Relaxed structures: Ti5Si

Films of Ti5Si with (10-10) faces were cut to different thicknesses. Each has the bulk's composition, and bare surfaces. The in-plane lattice was held at the bulk's, and all atoms relaxed.

The (10-10) surface of Ti5Si (R32), 4.3 Å film, relaxed in r2SCAN:
18
Lattice="5.0328 0 0 0 13.2677 0 0 0 16.4099" pbc="T T F"
Si 2.656 2.279 6.601
Ti 0.14 4.969 6.924
Ti 0.14 8.578 7.04
Ti 1.47 13.177 7.116
Ti 3.843 13.177 7.116
Ti 2.656 10.231 7.226
Ti 2.656 7.228 7.353
Ti 0.14 2.299 7.582
Ti 2.656 4.423 8.205
Si 0.14 11.056 8.205
Ti 0.14 6.546 8.828
Ti 2.656 1.617 9.057
Ti 2.656 11.882 9.183
Ti 1.47 8.936 9.294
Ti 3.843 8.936 9.294
Ti 0.14 0.267 9.37
Ti 0.14 3.876 9.486
Si 2.656 6.566 9.809

The (10-10) surface of Ti5Si (R32), 4.3 Å film, relaxed in PBEsol:
18
Lattice="4.9794 0 0 0 13.1977 0 0 0 16.4099" pbc="T T F"
Si 2.628 2.275 6.61
Ti 0.139 4.91 6.926
Ti 0.138 8.531 7.055
Ti 1.449 13.112 7.128
Ti 3.807 13.112 7.128
Ti 2.628 10.191 7.24
Ti 2.628 7.168 7.364
Ti 0.138 2.307 7.599
Ti 2.628 4.399 8.205
Si 0.138 10.998 8.205
Ti 0.138 6.492 8.811
Ti 2.628 1.63 9.046
Ti 2.628 11.806 9.17
Ti 1.449 8.884 9.282
Ti 3.807 8.884 9.282
Ti 0.138 0.268 9.355
Ti 0.139 3.888 9.484
Si 2.628 6.523 9.8

The (10-10) surface of Ti5Si (R32), 5.7 Å film, relaxed in r2SCAN:
24
Lattice="5.0328 0 0 0 13.2677 0 0 0 17.8474" pbc="T T F"
Ti 0.764 4.404 6.678
Ti 0.429 8.748 6.705
Ti 2.622 6.827 6.949
Ti 2.556 10.753 6.935
Ti 0.994 13.211 6.922
Si 2.48 2.253 6.978
Ti 3.473 13.252 7.947
Si 0.056 11.027 8.105
Ti 4.964 2.328 8.18
Ti 3.116 4.498 8.198
Ti 0.117 6.493 8.285
Ti 3.594 8.834 8.505
Ti 1.078 8.856 9.343
Ti 2.634 11.198 9.562
Ti 0.6 13.193 9.649
Ti 2.448 2.095 9.667
Si 2.572 6.663 9.742
Ti 0.956 4.438 9.901
Si 4.996 2.17 10.869
Ti 3.51 4.479 10.925
Ti 0.039 6.938 10.912
Ti 0.106 10.864 10.898
Ti 2.945 8.942 11.142
Ti 3.28 0.019 11.17

The (10-10) surface of Ti5Si (R32), 5.7 Å film, relaxed in PBEsol:
24
Lattice="4.9794 0 0 0 13.1977 0 0 0 17.8474" pbc="T T F"
Ti 0.71 4.453 6.651
Ti 0.447 8.711 6.731
Si 2.429 2.278 7.012
Ti 2.613 6.817 6.95
Ti 2.527 10.72 6.963
Ti 0.988 13.17 6.988
Ti 3.446 0.027 7.933
Si 0.061 10.976 8.126
Ti 4.918 2.391 8.154
Ti 3.037 4.507 8.17
Ti 0.148 6.436 8.295
Ti 3.574 8.793 8.512
Ti 1.084 8.804 9.335
Ti 2.638 11.161 9.552
Ti 2.428 2.008 9.694
Si 2.55 6.621 9.722
Ti 0.547 13.09 9.678
Ti 0.957 4.372 9.915
Si 4.918 2.122 10.835
Ti 3.478 4.427 10.859
Ti 0.038 6.877 10.884
Ti 0.123 10.78 10.897
Ti 2.936 8.886 11.116
Ti 3.2 13.144 11.197

The (10-10) surface of Ti5Si (R32), 7.2 Å film, relaxed in r2SCAN:
30
Lattice="5.0328 0 0 0 13.2677 0 0 0 19.2849" pbc="T T F"
Ti 0.745 4.485 6.561
Ti 0.427 8.829 6.788
Ti 0.974 13.143 6.924
Si 2.403 2.267 6.977
Ti 2.633 6.915 6.952
Ti 2.556 10.76 7.004
Ti 3.48 0.016 7.81
Ti 3.102 4.51 8.003
Ti 4.957 2.374 8.147
Si 0.023 11.055 8.233
Ti 0.095 6.522 8.269
Ti 3.594 8.883 8.579
Ti 1.074 8.904 9.457
Ti 0.485 0 9.642
Si 2.597 6.634 9.642
Ti 2.593 11.382 9.608
Ti 2.593 1.886 9.677
Ti 1.074 4.364 9.828
Ti 3.594 4.385 10.706
Ti 0.095 6.746 11.016
Si 0.023 2.213 11.052
Ti 4.957 10.894 11.138
Ti 3.102 8.757 11.282
Ti 3.48 13.251 11.475
Ti 2.556 2.507 12.281
Ti 2.633 6.352 12.333
Si 2.403 11.001 12.308
Ti 0.974 0.125 12.361
Ti 0.427 4.439 12.497
Ti 0.745 8.783 12.724

The (10-10) surface of Ti5Si (R32), 7.2 Å film, relaxed in PBEsol:
30
Lattice="4.9794 0 0 0 13.1977 0 0 0 19.2849" pbc="T T F"
Ti 0.727 4.474 6.611
Ti 0.424 8.791 6.821
Si 2.369 2.266 7.004
Ti 2.607 6.902 6.981
Ti 0.977 13.079 6.963
Ti 2.51 10.701 7.058
Ti 3.453 0.028 7.822
Ti 3.063 4.503 8.009
Ti 4.89 2.363 8.142
Ti 0.101 6.492 8.29
Si 0.024 10.998 8.274
Ti 3.563 8.84 8.606
Ti 1.072 8.863 9.469
Ti 0.48 0 9.642
Si 2.571 6.599 9.642
Ti 2.57 11.35 9.613
Ti 2.57 1.847 9.672
Ti 1.072 4.335 9.816
Ti 3.563 4.358 10.679
Si 0.024 2.2 11.011
Ti 0.101 6.705 10.995
Ti 4.89 10.834 11.143
Ti 3.063 8.695 11.276
Ti 3.453 13.169 11.463
Ti 2.51 2.496 12.227
Ti 0.977 0.119 12.322
Ti 2.607 6.296 12.304
Si 2.369 10.932 12.281
Ti 0.424 4.407 12.464
Ti 0.727 8.723 12.674

The (10-10) surface of Ti5Si (R32), 8.6 Å film, relaxed in r2SCAN:
36
Lattice="5.0328 0 0 0 13.2677 0 0 0 20.7223" pbc="T T F"
Ti 0.751 4.468 6.638
Ti 0.397 8.765 6.726
Ti 0.951 13.187 6.818
Si 2.433 2.273 6.946
Ti 2.588 6.84 6.986
Ti 2.484 10.769 6.967
Ti 3.459 0 7.786
Ti 3.106 4.486 8.105
Si 5.026 11.052 8.062
Ti 4.984 2.376 8.211
Ti 0.049 6.519 8.326
Ti 3.56 8.866 8.502
Ti 1.055 8.921 9.348
Ti 0.558 13.229 9.51
Ti 2.559 1.956 9.646
Ti 2.694 11.289 9.612
Si 2.559 6.658 9.725
Ti 1.051 4.436 9.886
Ti 3.567 4.41 10.836
Si 0.043 2.187 10.997
Ti 0.042 6.889 11.077
Ti 0.178 10.824 11.11
Ti 3.074 8.884 11.212
Ti 3.571 13.191 11.374
Ti 1.044 13.246 12.22
Ti 2.566 2.326 12.396
Ti 2.467 6.469 12.511
Ti 0.589 4.359 12.617
Si 2.51 11.061 12.66
Ti 0.942 8.845 12.936
Ti 0.072 2.005 13.736
Si 4.95 6.572 13.776
Ti 5 11.344 13.756
Ti 3.467 8.926 13.904
Ti 2.913 0.08 13.996
Ti 3.267 4.377 14.085

The (10-10) surface of Ti5Si (R32), 8.6 Å film, relaxed in PBEsol:
36
Lattice="4.9794 0 0 0 13.1977 0 0 0 20.7223" pbc="T T F"
Ti 0.714 4.459 6.706
Ti 0.395 8.731 6.757
Ti 0.943 13.12 6.86
Si 2.397 2.273 6.988
Ti 2.558 6.823 7.023
Ti 2.451 10.718 7.016
Ti 3.427 0.011 7.816
Ti 3.064 4.477 8.131
Si 4.977 10.998 8.114
Ti 4.908 2.365 8.205
Ti 0.057 6.491 8.354
Ti 3.534 8.825 8.53
Ti 1.064 8.871 9.349
Ti 0.56 13.172 9.515
Ti 2.663 11.242 9.632
Ti 2.553 1.934 9.659
Si 2.538 6.623 9.739
Ti 1.033 4.408 9.882
Ti 3.523 4.391 10.841
Si 0.048 2.176 10.984
Ti 0.063 6.865 11.063
Ti 0.174 10.754 11.091
Ti 3.05 8.824 11.208
Ti 3.554 13.125 11.373
Ti 1.044 13.171 12.193
Ti 2.547 2.307 12.368
Ti 2.418 6.434 12.517
Ti 0.575 4.322 12.591
Si 2.487 10.998 12.608
Ti 0.937 8.787 12.906
Ti 0.068 1.976 13.699
Si 4.887 6.525 13.735
Ti 4.941 11.278 13.706
Ti 3.432 8.877 13.862
Ti 2.885 0.068 13.966
Ti 3.204 4.339 14.017
